Relaxed structures: SrCaSb4

Biaxial strain was applied to SrCaSb4 in the (001) plane. Positive strain is tensile. Indices refer to the conventional cell of the ordered crystal (P-1). The atoms and the rest of the lattice relaxed, so that the only stress is the imposed one.

SrCaSb4 (P-1), relaxed in r2SCAN (our DFT code):
{"group": "P-1", "cell": {"a": 6.46, "b": 6.479, "c": 9.306, "alpha": 78.77, "beta": 78.92, "gamma": 82.38}, "sites": [["Ca", "2i", 0.4595, 0.7084, 0.7799], ["Sb", "2i", 0.0707, 0.3307, 0.1148], ["Sb", "2i", 0.2332, 0.9832, 0.483], ["Sb", "2i", 0.2733, 0.5261, 0.523], ["Sb", "2i", 0.4157, 0.1752, 0.8941], ["Sr", "2i", 0.0544, 0.8012, 0.2142]]}

SrCaSb4 (P-1), relaxed in r2SCAN+rVV10 (our DFT code):
{"group": "P-1", "cell": {"a": 6.425, "b": 6.44, "c": 9.204, "alpha": 78.51, "beta": 78.67, "gamma": 82.81}, "sites": [["Ca", "2i", 0.4562, 0.7046, 0.783], ["Sb", "2i", 0.0719, 0.3318, 0.1169], ["Sb", "2i", 0.2349, 0.9848, 0.4832], ["Sb", "2i", 0.2722, 0.5251, 0.5227], ["Sb", "2i", 0.4145, 0.1741, 0.8921], ["Sr", "2i", 0.057, 0.8038, 0.2123]]}

SrCaSb4 (P-1), relaxed in HISS (our DFT code):
{"group": "P-1", "cell": {"a": 6.444, "b": 6.456, "c": 9.357, "alpha": 78.8, "beta": 78.87, "gamma": 81.28}, "sites": [["Ca", "2i", 0.4623, 0.7114, 0.775], ["Sb", "2i", 0.0721, 0.3297, 0.1108], ["Sb", "2i", 0.2291, 0.9798, 0.4832], ["Sb", "2i", 0.2741, 0.5257, 0.5215], ["Sb", "2i", 0.4174, 0.1749, 0.8952], ["Sr", "2i", 0.0502, 0.7974, 0.2177]]}

SrCaSb4 (P-1), relaxed in optB88-vdW (CP2K):
{"group": "P-1", "cell": {"a": 6.519, "b": 6.528, "c": 9.203, "alpha": 78.47, "beta": 78.73, "gamma": 84.15}, "sites": [["Ca", "2i", 0.4499, 0.699, 0.7891], ["Sb", "2i", 0.0744, 0.3332, 0.1214], ["Sb", "2i", 0.2395, 0.9897, 0.4826], ["Sb", "2i", 0.2706, 0.5248, 0.5237], ["Sb", "2i", 0.4136, 0.1728, 0.8876], ["Sr", "2i", 0.0614, 0.8083, 0.2085]]}

SrCaSb4 (P-1), -1% biaxial strain in the (001) plane, relaxed in r2SCAN (our DFT code):
{"group": "P-1", "cell": {"a": 6.397, "b": 6.414, "c": 9.374, "alpha": 79.02, "beta": 79.14, "gamma": 82.38}, "sites": [["Ca", "2i", 0.459, 0.708, 0.7788], ["Sb", "2i", 0.0708, 0.3312, 0.114], ["Sb", "2i", 0.2346, 0.9843, 0.4837], ["Sb", "2i", 0.2717, 0.5242, 0.5216], ["Sb", "2i", 0.4151, 0.1749, 0.8948], ["Sr", "2i", 0.0545, 0.8016, 0.2154]]}

SrCaSb4 (P-1), -1% biaxial strain in the (001) plane, relaxed in PBEsol (our DFT code):
{"group": "P-1", "cell": {"a": 6.318, "b": 6.325, "c": 8.978, "alpha": 77.77, "beta": 77.67, "gamma": 84.71}, "sites": [["Ca", "2i", 0.3152, 0.5642, 0.2074], ["Sb", "2i", 0.0075, 0.7566, 0.5159], ["Sb", "2i", 0.1612, 0.4092, 0.8817], ["Sb", "2i", 0.3401, 0.0888, 0.1204], ["Sb", "2i", 0.4814, 0.7335, 0.4811], ["Sr", "2i", 0.1846, 0.933, 0.7931]]}

SrCaSb4 (P-1), -1% biaxial strain in the (001) plane, relaxed in r2SCAN+rVV10 (our DFT code):
{"group": "P-1", "cell": {"a": 6.361, "b": 6.375, "c": 9.269, "alpha": 78.84, "beta": 78.97, "gamma": 82.82}, "sites": [["Ca", "2i", 0.4562, 0.7047, 0.7816], ["Sb", "2i", 0.0716, 0.332, 0.116], ["Sb", "2i", 0.2362, 0.9858, 0.484], ["Sb", "2i", 0.2707, 0.523, 0.5213], ["Sb", "2i", 0.4141, 0.1741, 0.8931], ["Sr", "2i", 0.0569, 0.8038, 0.2137]]}

SrCaSb4 (P-1), -1% biaxial strain in the (001) plane, relaxed in HSE06 (our DFT code):
{"group": "P-1", "cell": {"a": 6.384, "b": 6.398, "c": 9.335, "alpha": 78.83, "beta": 78.92, "gamma": 81.87}, "sites": [["Ca", "2i", 0.4586, 0.7072, 0.7787], ["Sb", "2i", 0.0714, 0.3316, 0.1143], ["Sb", "2i", 0.2334, 0.9835, 0.4835], ["Sb", "2i", 0.2713, 0.5233, 0.5213], ["Sb", "2i", 0.4148, 0.1745, 0.8937], ["Sr", "2i", 0.0547, 0.8016, 0.2153]]}

SrCaSb4 (P-1), -1% biaxial strain in the (001) plane, relaxed in HISS (our DFT code):
{"group": "P-1", "cell": {"a": 6.38, "b": 6.391, "c": 9.421, "alpha": 79.05, "beta": 79.09, "gamma": 81.3}, "sites": [["Ca", "2i", 0.4615, 0.7107, 0.774], ["Sb", "2i", 0.0724, 0.3299, 0.11], ["Sb", "2i", 0.2306, 0.9811, 0.4836], ["Sb", "2i", 0.2726, 0.5237, 0.5205], ["Sb", "2i", 0.417, 0.1743, 0.8956], ["Sr", "2i", 0.0504, 0.7977, 0.2189]]}

SrCaSb4 (P-1), -0.5% biaxial strain in the (001) plane, relaxed in r2SCAN (our DFT code):
{"group": "P-1", "cell": {"a": 6.429, "b": 6.446, "c": 9.34, "alpha": 78.87, "beta": 79.0, "gamma": 82.38}, "sites": [["Ca", "2i", 0.4591, 0.7081, 0.7795], ["Sb", "2i", 0.0708, 0.3312, 0.1146], ["Sb", "2i", 0.234, 0.9837, 0.4834], ["Sb", "2i", 0.2726, 0.5253, 0.5223], ["Sb", "2i", 0.4152, 0.1751, 0.8945], ["Sr", "2i", 0.0546, 0.8016, 0.2147]]}

SrCaSb4 (P-1), -0.5% biaxial strain in the (001) plane, relaxed in PBEsol (our DFT code):
{"group": "P-1", "cell": {"a": 6.35, "b": 6.357, "c": 8.948, "alpha": 77.65, "beta": 77.53, "gamma": 84.71}, "sites": [["Ca", "2i", 0.3149, 0.5638, 0.2066], ["Sb", "2i", 0.008, 0.7569, 0.5164], ["Sb", "2i", 0.1618, 0.4096, 0.8814], ["Sb", "2i", 0.3397, 0.0883, 0.1209], ["Sb", "2i", 0.4802, 0.7326, 0.4803], ["Sr", "2i", 0.1849, 0.9332, 0.7936]]}

SrCaSb4 (P-1), -0.5% biaxial strain in the (001) plane, relaxed in r2SCAN+rVV10 (our DFT code):
{"group": "P-1", "cell": {"a": 6.393, "b": 6.407, "c": 9.237, "alpha": 78.67, "beta": 78.82, "gamma": 82.82}, "sites": [["Ca", "2i", 0.4561, 0.7046, 0.7824], ["Sb", "2i", 0.0717, 0.332, 0.1165], ["Sb", "2i", 0.2356, 0.9853, 0.4836], ["Sb", "2i", 0.2715, 0.5241, 0.5219], ["Sb", "2i", 0.4143, 0.1741, 0.8926], ["Sr", "2i", 0.057, 0.8039, 0.213]]}

SrCaSb4 (P-1), -0.5% biaxial strain in the (001) plane, relaxed in HSE06 (our DFT code):
{"group": "P-1", "cell": {"a": 6.417, "b": 6.43, "c": 9.303, "alpha": 78.68, "beta": 78.79, "gamma": 81.87}, "sites": [["Ca", "2i", 0.4586, 0.7072, 0.7793], ["Sb", "2i", 0.0715, 0.3315, 0.1148], ["Sb", "2i", 0.2327, 0.9829, 0.4832], ["Sb", "2i", 0.272, 0.5242, 0.5219], ["Sb", "2i", 0.4149, 0.1746, 0.8932], ["Sr", "2i", 0.0547, 0.8016, 0.2146]]}

SrCaSb4 (P-1), -0.5% biaxial strain in the (001) plane, relaxed in HISS (our DFT code):
{"group": "P-1", "cell": {"a": 6.412, "b": 6.423, "c": 9.388, "alpha": 78.93, "beta": 78.98, "gamma": 81.3}, "sites": [["Ca", "2i", 0.4618, 0.711, 0.7746], ["Sb", "2i", 0.0721, 0.3299, 0.1106], ["Sb", "2i", 0.23, 0.9806, 0.4833], ["Sb", "2i", 0.2734, 0.5246, 0.521], ["Sb", "2i", 0.4172, 0.1747, 0.8954], ["Sr", "2i", 0.0504, 0.7977, 0.2181]]}

SrCaSb4 (P-1), +0.5% biaxial strain in the (001) plane, relaxed in r2SCAN (our DFT code) (doubtful: two programs disagree under PBEsol):
{"group": "P-1", "cell": {"a": 6.494, "b": 6.511, "c": 9.272, "alpha": 78.62, "beta": 78.8, "gamma": 82.38}, "sites": [["Ca", "2i", 0.4595, 0.7084, 0.7806], ["Sb", "2i", 0.0709, 0.3306, 0.1152], ["Sb", "2i", 0.2326, 0.9828, 0.4825], ["Sb", "2i", 0.2741, 0.5273, 0.5239], ["Sb", "2i", 0.4159, 0.1752, 0.8936], ["Sr", "2i", 0.0545, 0.801, 0.2135]]}

SrCaSb4 (P-1), +0.5% biaxial strain in the (001) plane, relaxed in PBEsol (our DFT code) (doubtful: two programs disagree under PBEsol):
{"group": "P-1", "cell": {"a": 6.414, "b": 6.421, "c": 8.896, "alpha": 77.41, "beta": 77.27, "gamma": 84.71}, "sites": [["Ca", "2i", 0.314, 0.5625, 0.2053], ["Sb", "2i", 0.0095, 0.7586, 0.5176], ["Sb", "2i", 0.1632, 0.4105, 0.881], ["Sb", "2i", 0.3386, 0.0868, 0.1218], ["Sb", "2i", 0.4777, 0.7306, 0.4784], ["Sr", "2i", 0.1858, 0.9337, 0.7947]]}

SrCaSb4 (P-1), +0.5% biaxial strain in the (001) plane, relaxed in r2SCAN+rVV10 (our DFT code):
{"group": "P-1", "cell": {"a": 6.457, "b": 6.472, "c": 9.171, "alpha": 78.36, "beta": 78.53, "gamma": 82.82}, "sites": [["Ca", "2i", 0.4564, 0.7045, 0.7836], ["Sb", "2i", 0.0719, 0.3315, 0.1173], ["Sb", "2i", 0.2343, 0.9843, 0.4827], ["Sb", "2i", 0.273, 0.5262, 0.5235], ["Sb", "2i", 0.4148, 0.1741, 0.8917], ["Sr", "2i", 0.0569, 0.8034, 0.2117]]}

SrCaSb4 (P-1), +0.5% biaxial strain in the (001) plane, relaxed in HSE06 (our DFT code):
{"group": "P-1", "cell": {"a": 6.481, "b": 6.495, "c": 9.238, "alpha": 78.41, "beta": 78.54, "gamma": 81.87}, "sites": [["Ca", "2i", 0.4591, 0.7078, 0.7804], ["Sb", "2i", 0.0713, 0.331, 0.1157], ["Sb", "2i", 0.2311, 0.9818, 0.4824], ["Sb", "2i", 0.2737, 0.5262, 0.5234], ["Sb", "2i", 0.4155, 0.1751, 0.8926], ["Sr", "2i", 0.0545, 0.8012, 0.2134]]}

SrCaSb4 (P-1), +0.5% biaxial strain in the (001) plane, relaxed in HISS (our DFT code):
{"group": "P-1", "cell": {"a": 6.477, "b": 6.488, "c": 9.326, "alpha": 78.67, "beta": 78.78, "gamma": 81.3}, "sites": [["Ca", "2i", 0.4624, 0.7119, 0.7758], ["Sb", "2i", 0.0719, 0.3299, 0.1115], ["Sb", "2i", 0.2289, 0.9793, 0.4828], ["Sb", "2i", 0.275, 0.527, 0.5224], ["Sb", "2i", 0.4175, 0.1755, 0.895], ["Sr", "2i", 0.0502, 0.7976, 0.217]]}

SrCaSb4 (P-1), +1% biaxial strain in the (001) plane, relaxed in r2SCAN (our DFT code) (doubtful: two programs disagree under PBEsol):
{"group": "P-1", "cell": {"a": 6.526, "b": 6.543, "c": 9.239, "alpha": 78.5, "beta": 78.69, "gamma": 82.38}, "sites": [["Ca", "2i", 0.4598, 0.7088, 0.7812], ["Sb", "2i", 0.0708, 0.3304, 0.1156], ["Sb", "2i", 0.2317, 0.9823, 0.482], ["Sb", "2i", 0.2748, 0.5284, 0.525], ["Sb", "2i", 0.4162, 0.1756, 0.8933], ["Sr", "2i", 0.0543, 0.8008, 0.213]]}

SrCaSb4 (P-1), +1% biaxial strain in the (001) plane, relaxed in PBEsol (our DFT code) (doubtful: two programs disagree under PBEsol):
{"group": "P-1", "cell": {"a": 6.446, "b": 6.453, "c": 8.872, "alpha": 77.3, "beta": 77.15, "gamma": 84.71}, "sites": [["Ca", "2i", 0.3133, 0.5618, 0.2047], ["Sb", "2i", 0.0102, 0.7598, 0.5182], ["Sb", "2i", 0.1642, 0.4111, 0.8809], ["Sb", "2i", 0.338, 0.086, 0.1222], ["Sb", "2i", 0.4764, 0.7296, 0.4774], ["Sr", "2i", 0.1864, 0.9342, 0.7952]]}

SrCaSb4 (P-1), +1% biaxial strain in the (001) plane, relaxed in r2SCAN+rVV10 (our DFT code):
{"group": "P-1", "cell": {"a": 6.489, "b": 6.504, "c": 9.138, "alpha": 78.21, "beta": 78.41, "gamma": 82.82}, "sites": [["Ca", "2i", 0.4566, 0.7049, 0.7842], ["Sb", "2i", 0.0718, 0.3313, 0.1178], ["Sb", "2i", 0.2335, 0.9839, 0.4821], ["Sb", "2i", 0.2738, 0.5274, 0.5246], ["Sb", "2i", 0.4151, 0.1745, 0.8913], ["Sr", "2i", 0.0567, 0.8032, 0.2112]]}

SrCaSb4 (P-1), +1% biaxial strain in the (001) plane, relaxed in mBEEF (VASP):
{"group": "P-1", "cell": {"a": 6.505, "b": 6.523, "c": 9.262, "alpha": 78.07, "beta": 78.32, "gamma": 82.11}, "sites": [["Ca", "2i", 0.4579, 0.708, 0.7852], ["Sb", "2i", 0.0702, 0.3322, 0.1168], ["Sb", "2i", 0.2337, 0.9835, 0.482], ["Sb", "2i", 0.2747, 0.5286, 0.526], ["Sb", "2i", 0.4135, 0.1756, 0.8936], ["Sr", "2i", 0.0558, 0.8018, 0.2137]]}

SrCaSb4 (P-1), +1% biaxial strain in the (001) plane, relaxed in HSE06 (our DFT code):
{"group": "P-1", "cell": {"a": 6.513, "b": 6.527, "c": 9.204, "alpha": 78.28, "beta": 78.42, "gamma": 81.87}, "sites": [["Ca", "2i", 0.4595, 0.708, 0.7809], ["Sb", "2i", 0.0712, 0.3307, 0.1161], ["Sb", "2i", 0.2304, 0.9813, 0.482], ["Sb", "2i", 0.2745, 0.5272, 0.5242], ["Sb", "2i", 0.4158, 0.1753, 0.8923], ["Sr", "2i", 0.0544, 0.8008, 0.2129]]}

SrCaSb4 (P-1), +1% biaxial strain in the (001) plane, relaxed in HISS (our DFT code):
{"group": "P-1", "cell": {"a": 6.509, "b": 6.52, "c": 9.293, "alpha": 78.57, "beta": 78.7, "gamma": 81.3}, "sites": [["Ca", "2i", 0.4629, 0.7121, 0.7763], ["Sb", "2i", 0.0717, 0.3296, 0.1119], ["Sb", "2i", 0.2283, 0.9786, 0.4824], ["Sb", "2i", 0.2756, 0.528, 0.5232], ["Sb", "2i", 0.4177, 0.1756, 0.8946], ["Sr", "2i", 0.0501, 0.7972, 0.2164]]}

SrCaSb4 (P-1), +1% biaxial strain in the (001) plane, relaxed in optB88-vdW (CP2K):
{"group": "P-1", "cell": {"a": 6.585, "b": 6.591, "c": 9.14, "alpha": 78.24, "beta": 78.53, "gamma": 84.17}, "sites": [["Ca", "2i", 0.4506, 0.6998, 0.7902], ["Sb", "2i", 0.0739, 0.3323, 0.1219], ["Sb", "2i", 0.2381, 0.9887, 0.482], ["Sb", "2i", 0.2723, 0.5269, 0.5252], ["Sb", "2i", 0.4145, 0.1739, 0.8871], ["Sr", "2i", 0.0609, 0.8074, 0.2078]]}

SrCaSb4 (P-1), +1% biaxial strain in the (001) plane, other dimensions held, relaxed in r2SCAN (our DFT code):
{"group": "P-1", "cell": {"a": 6.526, "b": 6.543, "c": 9.314, "alpha": 78.63, "beta": 78.78, "gamma": 82.38}, "sites": [["Ca", "2i", 0.4605, 0.7099, 0.7798], ["Sb", "2i", 0.0708, 0.3304, 0.1144], ["Sb", "2i", 0.2315, 0.9819, 0.4823], ["Sb", "2i", 0.2749, 0.5282, 0.5245], ["Sb", "2i", 0.4163, 0.1756, 0.8944], ["Sr", "2i", 0.0534, 0.8001, 0.2142]]}

SrCaSb4 (P-1), +1% biaxial strain in the (001) plane, other dimensions held, relaxed in PBEsol (our DFT code):
{"group": "P-1", "cell": {"a": 6.446, "b": 6.453, "c": 8.929, "alpha": 77.41, "beta": 77.28, "gamma": 84.71}, "sites": [["Ca", "2i", 0.3127, 0.5612, 0.2055], ["Sb", "2i", 0.0106, 0.7604, 0.5182], ["Sb", "2i", 0.1642, 0.4109, 0.8819], ["Sb", "2i", 0.338, 0.0857, 0.1214], ["Sb", "2i", 0.4764, 0.7295, 0.4773], ["Sr", "2i", 0.1867, 0.9345, 0.7946]]}

SrCaSb4 (P-1), +1% biaxial strain in the (001) plane, other dimensions held, relaxed in r2SCAN+rVV10 (our DFT code):
{"group": "P-1", "cell": {"a": 6.489, "b": 6.504, "c": 9.212, "alpha": 78.41, "beta": 78.55, "gamma": 82.82}, "sites": [["Ca", "2i", 0.4574, 0.706, 0.7828], ["Sb", "2i", 0.0716, 0.3314, 0.1166], ["Sb", "2i", 0.2332, 0.9835, 0.4824], ["Sb", "2i", 0.2738, 0.5271, 0.524], ["Sb", "2i", 0.4152, 0.1746, 0.8925], ["Sr", "2i", 0.0559, 0.8027, 0.2122]]}

SrCaSb4 (P-1), +1% biaxial strain in the (001) plane, other dimensions held, relaxed in HSE06 (our DFT code):
{"group": "P-1", "cell": {"a": 6.513, "b": 6.527, "c": 9.282, "alpha": 78.4, "beta": 78.5, "gamma": 81.87}, "sites": [["Ca", "2i", 0.4598, 0.7085, 0.7797], ["Sb", "2i", 0.0715, 0.3309, 0.1148], ["Sb", "2i", 0.2304, 0.9812, 0.4821], ["Sb", "2i", 0.2744, 0.527, 0.5238], ["Sb", "2i", 0.4158, 0.1749, 0.8932], ["Sr", "2i", 0.0537, 0.8004, 0.2139]]}

SrCaSb4 (P-1), +1% biaxial strain in the (001) plane, other dimensions held, relaxed in HISS (our DFT code):
{"group": "P-1", "cell": {"a": 6.509, "b": 6.52, "c": 9.365, "alpha": 78.66, "beta": 78.75, "gamma": 81.3}, "sites": [["Ca", "2i", 0.4631, 0.7124, 0.7749], ["Sb", "2i", 0.0724, 0.3296, 0.1106], ["Sb", "2i", 0.2277, 0.9786, 0.4826], ["Sb", "2i", 0.2756, 0.5274, 0.5226], ["Sb", "2i", 0.4178, 0.1749, 0.8954], ["Sr", "2i", 0.0495, 0.7966, 0.2174]]}
